Crystal record: WNi3 (Pm-3m)

WNi3 was modelled from CrNi3 (Pm-3m) by replacing Cr by W.

r2SCAN: meta-GGA DFT (our DFT code), gave the structure
HSE06: hybrid DFT (our DFT code), relaxed for itself
PBEsol: plane-wave DFT (our DFT code), relaxed for itself
MACE-MPA-0: machine-learned potential, relaxed for itself

Computing times, on virtual CPUs of a shared AMD EPYC server
Method | k-points | One run
r2SCAN (our DFT code) | 10×10×10 | 54 s on 1 CPU
r2SCAN (VASP) | 10×10×10 | not given
PBEsol (our DFT code) | 10×10×10 | 44 s on 1 CPU
r2SCAN+SOC (VASP) | 10×10×10 | not given
OFR2 (VASP) | 10×10×10 | not given
revTPSS (VASP) | 10×10×10 | not given
HSE06 (our DFT code) | 8×8×8 | 52 s on 4 CPUs
HISS (our DFT code) | 8×8×8 | 41 s on 4 CPUs
MACE-MPA-0 | n/a | under 1 s on 1 CPU
PBEsol+DMFT (w2dynamics) | 18×18×18 | not given
One run is the wall time to compute the 4-atom cell from scratch, at fixed geometry with those k-points, plus any analysis of its bands, orbitals and charges, which differs between methods. DMFT's k-points and times are for primitive cells, which can have fewer atoms, and one run covers its bands and all the iterations of its loop.

r2SCAN tends to overstate a metal's moments. HSE06 tends to make a metal's bands too wide and its moments too large, so a GGA is often nearer to measurement. The density of states is a broadened average over interpolated bands, and can be 20% or more from the value at the Fermi level itself. The spins were started parallel, and another order may lie lower.

data_WNi3
_symmetry_space_group_name_H-M 'Pm-3m'
_symmetry_Int_Tables_number 221
_cell_length_a 3.612
_cell_length_b 3.612
_cell_length_c 3.612
_cell_angle_alpha 90
_cell_angle_beta 90
_cell_angle_gamma 90
loop_
_atom_site_label
_atom_site_fract_x
_atom_site_fract_y
_atom_site_fract_z
W1 0 0 0
Ni1 0 0.5 0.5

Property | Method and value
Formation energy (eV/atom) | r2SCAN gives 0.164, HSE06 gives 0.280, PBEsol gives 0.103, MACE-MPA-0 gives 0.092
Spin moment per atom (μB) | r2SCAN gives 0.49, HSE06 gives 0.53, PBEsol gives 0.39
Volume per atom (Å³) | r2SCAN gives 11.78, HSE06 gives 11.73, PBEsol gives 11.66, MACE-MPA-0 gives 11.99
Bulk modulus (GPa) | PBEsol gives 263, MACE-MPA-0 gives 212
Density of states at E_F (states/eV per atom) | r2SCAN gives 1.10, HSE06 gives 0.48, PBEsol gives 1.61
Shear modulus (GPa) | PBEsol gives 68, MACE-MPA-0 gives 64

It has no band gap in r2SCAN, and the states at the Fermi level are mainly Ni d and W d. It has none in HSE06 or HISS either. RPA@PBEsol in the program VASP has no result, as its orbitals don't keep the cell's spin state. Dynamical mean-field theory (PBEsol+DMFT in w2dynamics; U = 8.5 eV and J = 0.93 eV on Ni d) describes the paramagnet at 600 K. Such results depend on U and J. The paramagnet is a Fermi liquid. It has a mass enhancement of 1.2 and no large unscreened d moment.

At 0 K, r2SCAN finds no imaginary vibration at the zone centre. In r2SCAN it is unstable against its elements.